Relaxed structures: TiSiO4

In TiSiO4, one O atom in 16 (next to 1 Si and 2 Ti) was replaced by N or Cl. All runs used one cell of 24 atoms, in which the atoms and the lattice relaxed.

N substituting for O (next to 1 Si and 2 Ti) in TiSiO4 (Cmmm), 1 in 16, spin-polarized, relaxed in PBEsol (VASP):
{"group": "Imm2", "cell": {"a": 6.303, "b": 11.181, "c": 6.247}, "sites": [["N", "2b", 0, 0.5, 0.2871], ["O", "2a", 0, 0, 0.2902], ["O", "2a", 0, 0, 0.7111], ["O", "2b", 0, 0.5, 0.7118], ["O", "4d", 0, 0.2464, 0.7131], ["O", "4d", 0, 0.2493, 0.2885], ["O", "8e", 0.1838, 0.3741, 0.9971], ["O", "8e", 0.1841, 0.124, 0.0014], ["Si", "2a", 0, 0, 0.0012], ["Si", "2b", 0, 0.5, 0.9963], ["Si", "4d", 0, 0.2499, 0.0002], ["Ti", "4d", 0, 0.1253, 0.5005], ["Ti", "4d", 0, 0.3752, 0.5019]]}

Cl substituting for O (next to 1 Si and 2 Ti) in TiSiO4 (Cmmm), 1 in 16, relaxed in PBEsol (VASP):
{"group": "Imm2", "cell": {"a": 6.285, "b": 11.201, "c": 6.51}, "sites": [["Cl", "2b", 0, 0.5, 0.7199], ["O", "2a", 0, 0, 0.2802], ["O", "2a", 0, 0, 0.7144], ["O", "2b", 0, 0.5, 0.3069], ["O", "4d", 0, 0.2405, 0.2789], ["O", "4d", 0, 0.2525, 0.7081], ["O", "8e", 0.1826, 0.3746, 0.0155], ["O", "8e", 0.1835, 0.1263, 0.99], ["Si", "2a", 0, 0, 0.9952], ["Si", "2b", 0, 0.5, 0.0507], ["Si", "4d", 0, 0.249, 0.9912], ["Ti", "4d", 0, 0.1175, 0.5003], ["Ti", "4d", 0, 0.3553, 0.4767]]}
